Monoclinic Sc2Co2RuIr from first principles

This crystal was built from Sc2Fe3Ir (R-3m) by replacing Fe by Ru, then replacing 66.7% of the Ru by Co in an ordered pattern.

Structure relaxed by r2SCAN in a DFT program. Relaxed separately: the hybrid HSE06 and PBEsol.

Computing times, on virtual CPUs of a shared AMD EPYC server
Method | k-points | One run
r2SCAN | 9×9×9 | 1.7 min on 2 CPUs
PBEsol | 9×9×9 | 2.2 min on 1 CPU
HSE06 | 7×7×7 | 69 s on 8 CPUs
PBEsol+DMFT (w2dynamics) | 8×8×8 | not given
One run is the wall time to compute the 6-atom cell from scratch, at fixed geometry with those k-points, plus any analysis of its bands, orbitals and charges, which differs between methods. DMFT's k-points and times are for primitive cells, which can have fewer atoms, and one run covers its bands and all the iterations of its loop.

r2SCAN tends to overstate a metal's moments. HSE06 tends to make a metal's bands too wide and its moments too large, so a GGA is often nearer to measurement. The density of states is a broadened average over interpolated bands, and can be 20% or more from the value at the Fermi level itself. Bulk Sc2Co2RuIr was computed with parallel spins. At its relaxed geometry under PBEsol, the lower of two antiparallel starts ends within 15 meV per magnetic atom, so the true order is left open. That test may not hold for r2SCAN, which finds much larger moments.

Property | Method and value
Formation energy (eV/atom) | r2SCAN gives −0.520, HSE06 gives −0.616, PBEsol gives −0.494
Spin moment per atom (μB) | r2SCAN gives 0.63, HSE06 gives 0.77, PBEsol gives 0.12
Volume per atom (Å³) | r2SCAN gives 15.17, HSE06 gives 15.51, PBEsol gives 14.46
Bulk modulus (GPa) | PBEsol gives 196
Density of states within 0.4 eV of E_F (states/eV per atom) | r2SCAN gives 0.76, HSE06 gives 0.40, PBEsol gives 1.09
Shear modulus (GPa) | PBEsol gives 71

It has no band gap in r2SCAN. It has none in HSE06 either. Dynamical mean-field theory (PBEsol+DMFT in w2dynamics; U = 7.3 eV and J = 0.88 eV on Co d; U = 4.7 eV and J = 0.62 eV on Ru d) describes the paramagnet at 600 K. Such results depend on U and J. The paramagnet is a Fermi liquid. It has a mass enhancement of 1.5 and no large unscreened d moment.

At 0 K, r2SCAN finds no imaginary vibration at the zone centre. Its r2SCAN energy of mixing from Sc2Ru3Ir and Sc2Co3Ir in the R-3m structure is −89 meV/atom.

The crystal is monoclinic (C2/m). Its primitive cell in extended XYZ format, in Å:
6
Lattice="2.6781 1.5462 4.4492 -2.3061 1.4671 4.2547 0.1175 -2.7307 4.2547" pbc="T T T"
Sc 0.161 0.093 4.89
Sc 0.328 0.189 8.069
Co 0.059 -1.365 2.127
Co -1.153 0.734 2.127
Ru 1.339 0.773 2.225
Ir 0 0 0